Relaxed structures: NaMgAs

In NaMgAs, one As atom in 8 was replaced by S, Ge or Se. All runs used one cell of 24 atoms, in which the atoms and the lattice relaxed.

S substituting for As in NaMgAs (P4/nmm), 1 in 8, relaxed in PBE (VASP):
{"group": "I4mm", "cell": {"a": 8.852, "c": 14.414}, "sites": [["As", "2a", 0, 0, 0.8905], ["As", "4b", 0, 0.5, 0.3893], ["As", "8c", 0.2492, 0.2492, 0.6077], ["Mg", "8d", 0, 0.2497, 0.9999], ["Mg", "8d", 0, 0.2527, 0.4995], ["Na", "2a", 0, 0, 0.1907], ["Na", "2a", 0, 0, 0.6806], ["Na", "4b", 0, 0.5, 0.1824], ["Na", "8c", 0.2385, 0.2385, 0.8153], ["S", "2a", 0, 0, 0.4049]]}

Ge substituting for As in NaMgAs (P4/nmm), 1 in 8, relaxed in PBE (VASP):
{"group": "I4mm", "cell": {"a": 8.793, "c": 14.593}, "sites": [["As", "2a", 0, 0, 0.8913], ["As", "4b", 0, 0.5, 0.3914], ["As", "8c", 0.2488, 0.2488, 0.1095], ["Ge", "2a", 0, 0, 0.3849], ["Mg", "8d", 0, 0.2476, 0.5019], ["Mg", "8d", 0, 0.2499, 0.9995], ["Na", "2a", 0, 0, 0.1809], ["Na", "2a", 0, 0, 0.6836], ["Na", "4b", 0, 0.5, 0.1835], ["Na", "8c", 0.2478, 0.2478, 0.3164]]}

Se substituting for As in NaMgAs (P4/nmm), 1 in 8, relaxed in PBE (VASP):
{"group": "I4mm", "cell": {"a": 8.872, "c": 14.485}, "sites": [["As", "2a", 0, 0, 0.8905], ["As", "4b", 0, 0.5, 0.3908], ["As", "8c", 0.2498, 0.2498, 0.6079], ["Mg", "8d", 0, 0.249, 0.9995], ["Mg", "8d", 0, 0.2557, 0.5023], ["Na", "2a", 0, 0, 0.1826], ["Na", "2a", 0, 0, 0.6818], ["Na", "4b", 0, 0.5, 0.184], ["Na", "8c", 0.2418, 0.2418, 0.8158], ["Se", "2a", 0, 0, 0.3932]]}
